Computed properties of Zr4VGe3 (I4/mcm)

Zr4VGe3 was built from Nb4MoGe3 (I4/mcm) by replacing Nb by Zr, then replacing Mo by W, then replacing W by V.

How was it computed?
r2SCAN: meta-GGA DFT (our DFT code), gave the structure
HSE06: hybrid DFT (our DFT code), relaxed for itself
PBEsol: plane-wave DFT (GPAW), relaxed for itself
LDA+SOC: plane-wave DFT (our DFT code), at the r2SCAN geometry

Computing times, on virtual CPUs of a shared AMD EPYC server
Method | k-points | One run
r2SCAN (our DFT code) | 6×6×6 | 2.2 min on 1 CPU
PBEsol (GPAW) | 6×6×6 | not given
LDA+SOC (our DFT code) | 6×6×6 | 4.1 min on 4 CPUs
r2SCAN+SOC (our DFT code) | 6×6×6 | 4.2 min on 4 CPUs
HSE06 (our DFT code) | 6×6×6 | 2.8 min on 16 CPUs
One run is the wall time to compute the 16-atom cell from scratch, at fixed geometry with those k-points, plus any analysis of its bands, orbitals and charges, which differs between methods.

HSE06 tends to make a metal's bands too wide and its moments too large, so a GGA is often nearer to measurement. The density of states is a broadened average over interpolated bands, and can be 20% or more from the value at the Fermi level itself.

Where are the atoms?
data_Zr4VGe3
_symmetry_space_group_name_H-M 'I4/mcm'
_symmetry_Int_Tables_number 140
_cell_length_a 10.552
_cell_length_b 10.552
_cell_length_c 5.247
_cell_angle_alpha 90
_cell_angle_beta 90
_cell_angle_gamma 90
loop_
_atom_site_label
_atom_site_fract_x
_atom_site_fract_y
_atom_site_fract_z
Ge1 0 0 0.25
Ge2 0.3499 0.1501 0
Zr1 0.0825 0.2193 0
V1 0 0.5 0.25

What does the calculation predict?
Formation energy (eV/atom): r2SCAN gives −0.770, HSE06 gives −0.802, PBEsol gives −0.788
Volume per atom (Å³): r2SCAN gives 18.26, HSE06 gives 18.09, PBEsol gives 17.76
Density of states within 0.4 eV of E_F (states/eV per atom): r2SCAN gives 0.66, HSE06 gives 0.49, PBEsol gives 0.72, LDA+SOC gives 0.76

It has no band gap in r2SCAN, and the states at the Fermi level are mainly Zr d and V d. It has none in HSE06 either.

What is known of its stability?
At 0 K, the machine-learned potential PET-OMat-S finds no imaginary vibration at the zone centre.